Relaxed structures: Ru4RhNi

In Ru4RhNi, every Rh atom was replaced by Cu, Ir or Pt. Each began in the structure of Ru4RhNi, and the atoms and the lattice relaxed within its symmetry.

Ru4CuNi (P3m1), relaxed in PBEsol:
{"group": "P3m1", "cell": {"a": 2.652, "c": 12.527}, "sites": [["Cu", "1b", "1/3", "2/3", 0.0867], ["Ni", "1b", "1/3", "2/3", 0.4146], ["Ru", "1b", "1/3", "2/3", 0.7477], ["Ru", "1c", "2/3", "1/3", 0.2562], ["Ru", "1c", "2/3", "1/3", 0.5805], ["Ru", "1c", "2/3", "1/3", 0.9143]]}

Ru4CuNi (P3m1), relaxed in r2SCAN+rVV10:
{"group": "P3m1", "cell": {"a": 2.657, "c": 12.527}, "sites": [["Cu", "1b", "1/3", "2/3", 0.0868], ["Ni", "1b", "1/3", "2/3", 0.4143], ["Ru", "1b", "1/3", "2/3", 0.7477], ["Ru", "1c", "2/3", "1/3", 0.2565], ["Ru", "1c", "2/3", "1/3", 0.5802], ["Ru", "1c", "2/3", "1/3", 0.9145]]}

Ru4CuNi (P3m1), relaxed in HSE06:
{"group": "P3m1", "cell": {"a": 2.65, "c": 12.585}, "sites": [["Cu", "1b", "1/3", "2/3", 0.0866], ["Ni", "1b", "1/3", "2/3", 0.4141], ["Ru", "1b", "1/3", "2/3", 0.7468], ["Ru", "1c", "2/3", "1/3", 0.259], ["Ru", "1c", "2/3", "1/3", 0.5822], ["Ru", "1c", "2/3", "1/3", 0.9113]]}

Ru4IrNi (P3m1), relaxed in PBEsol:
{"group": "P3m1", "cell": {"a": 2.679, "c": 12.602}, "sites": [["Ir", "1b", "1/3", "2/3", 0.0874], ["Ni", "1b", "1/3", "2/3", 0.4176], ["Ru", "1b", "1/3", "2/3", 0.745], ["Ru", "1c", "2/3", "1/3", 0.2579], ["Ru", "1c", "2/3", "1/3", 0.5792], ["Ru", "1c", "2/3", "1/3", 0.9128]]}

Ru4IrNi (P3m1), relaxed in r2SCAN+rVV10:
{"group": "P3m1", "cell": {"a": 2.684, "c": 12.602}, "sites": [["Ir", "1b", "1/3", "2/3", 0.0877], ["Ni", "1b", "1/3", "2/3", 0.4175], ["Ru", "1b", "1/3", "2/3", 0.7448], ["Ru", "1c", "2/3", "1/3", 0.2584], ["Ru", "1c", "2/3", "1/3", 0.5789], ["Ru", "1c", "2/3", "1/3", 0.9128]]}

Ru4IrNi (P3m1), relaxed in HSE06:
{"group": "P3m1", "cell": {"a": 2.678, "c": 12.541}, "sites": [["Ir", "1b", "1/3", "2/3", 0.0879], ["Ni", "1b", "1/3", "2/3", 0.4167], ["Ru", "1b", "1/3", "2/3", 0.745], ["Ru", "1c", "2/3", "1/3", 0.2577], ["Ru", "1c", "2/3", "1/3", 0.5805], ["Ru", "1c", "2/3", "1/3", 0.9122]]}

Ru4PtNi (P3m1), relaxed in PBEsol:
{"group": "P3m1", "cell": {"a": 2.685, "c": 12.714}, "sites": [["Ni", "1b", "1/3", "2/3", 0.4185], ["Pt", "1b", "1/3", "2/3", 0.0873], ["Ru", "1b", "1/3", "2/3", 0.7438], ["Ru", "1c", "2/3", "1/3", 0.2631], ["Ru", "1c", "2/3", "1/3", 0.58], ["Ru", "1c", "2/3", "1/3", 0.9073]]}

Ru4PtNi (P3m1), relaxed in r2SCAN+rVV10:
{"group": "P3m1", "cell": {"a": 2.69, "c": 12.725}, "sites": [["Ni", "1b", "1/3", "2/3", 0.4184], ["Pt", "1b", "1/3", "2/3", 0.0875], ["Ru", "1b", "1/3", "2/3", 0.7436], ["Ru", "1c", "2/3", "1/3", 0.2638], ["Ru", "1c", "2/3", "1/3", 0.5797], ["Ru", "1c", "2/3", "1/3", 0.907]]}

Ru4PtNi (P3m1), relaxed in HSE06:
{"group": "P3m1", "cell": {"a": 2.682, "c": 12.701}, "sites": [["Ni", "1b", "1/3", "2/3", 0.417], ["Pt", "1b", "1/3", "2/3", 0.0877], ["Ru", "1b", "1/3", "2/3", 0.7437], ["Ru", "1c", "2/3", "1/3", 0.2639], ["Ru", "1c", "2/3", "1/3", 0.5819], ["Ru", "1c", "2/3", "1/3", 0.9059]]}
